Hexagonal Ni7Cu2 from first principles

The starting structure is a calculated one from the Alexandria database (agm003289098).

PBEsol: plane-wave DFT, gave the structure
HSE06: hybrid DFT, at the PBEsol geometry
MACE-MPA-0: machine-learned potential, relaxed for itself

Computing times, on virtual CPUs of a shared AMD EPYC server
Method | k-points | One run
PBEsol | 6×6×13 | 94 s on 2 CPUs
r2SCAN | 6×6×13 | 70 s on 4 CPUs
HSE06 | 6×6×12 | 6.2 min on 16 CPUs
MACE-MPA-0 | n/a | under 1 s on 1 CPU
PBEsol+DMFT (w2dynamics) | 14×6×6 | not given
One run is the wall time to compute the 9-atom cell from scratch, at fixed geometry with those k-points, plus any analysis of its bands, orbitals and charges, which differs between methods. DMFT's k-points and times are for primitive cells, which can have fewer atoms, and one run covers its bands and all the iterations of its loop.

HSE06 tends to make a metal's bands too wide and its moments too large, so a GGA is often nearer to measurement. The density of states is a broadened average over interpolated bands, and can be 20% or more from the value at the Fermi level itself. Bulk Ni7Cu2 was computed with parallel spins. At its relaxed geometry under PBEsol, one antiparallel start ends within 15 meV per magnetic atom, so the true order is left open. The k-mesh alone can make changes of about 3% in the density of states, so its trend here is hardly resolved.

The crystal is hexagonal (P-62m). Its primitive cell in extended XYZ format, in Å:
9
Lattice="6.7662 0 0 -3.3831 5.8597 0 0 0 2.419" pbc="T T T"
Ni 0 0 0
Ni 2.415 0 0
Ni 2.176 3.769 0
Ni -1.207 2.091 0
Ni 4.711 0 1.21
Ni 1.027 1.78 1.21
Ni -2.356 4.08 1.21
Cu 0 3.906 1.21
Cu 3.383 1.953 1.21

Formation energy (eV/atom): PBEsol gives 0.086, MACE-MPA-0 gives 0.072
Spin moment per atom (μB): PBEsol gives 0.40, HSE06 gives 0.64
Volume per atom (Å³): PBEsol gives 10.66, MACE-MPA-0 gives 11.13
Bulk modulus (GPa): PBEsol gives 211, MACE-MPA-0 gives 176
Density of states at E_F (states/eV per atom): PBEsol gives 1.63, HSE06 gives 0.44
Shear modulus (GPa): PBEsol gives 65, MACE-MPA-0 gives 64

It has no band gap in PBEsol, and the states at the Fermi level are mainly Ni d. It has none in HSE06 either. Dynamical mean-field theory (PBEsol+DMFT in w2dynamics; U = 8.5 eV and J = 0.93 eV on Ni d) describes the paramagnet at 600 K. Such results depend on U and J. The paramagnet is a Fermi liquid. It has a mass enhancement of 2.3 and no large unscreened d moment.

At 0 K, PBEsol finds no imaginary vibration at the zone centre. In PBEsol it is unstable against its elements.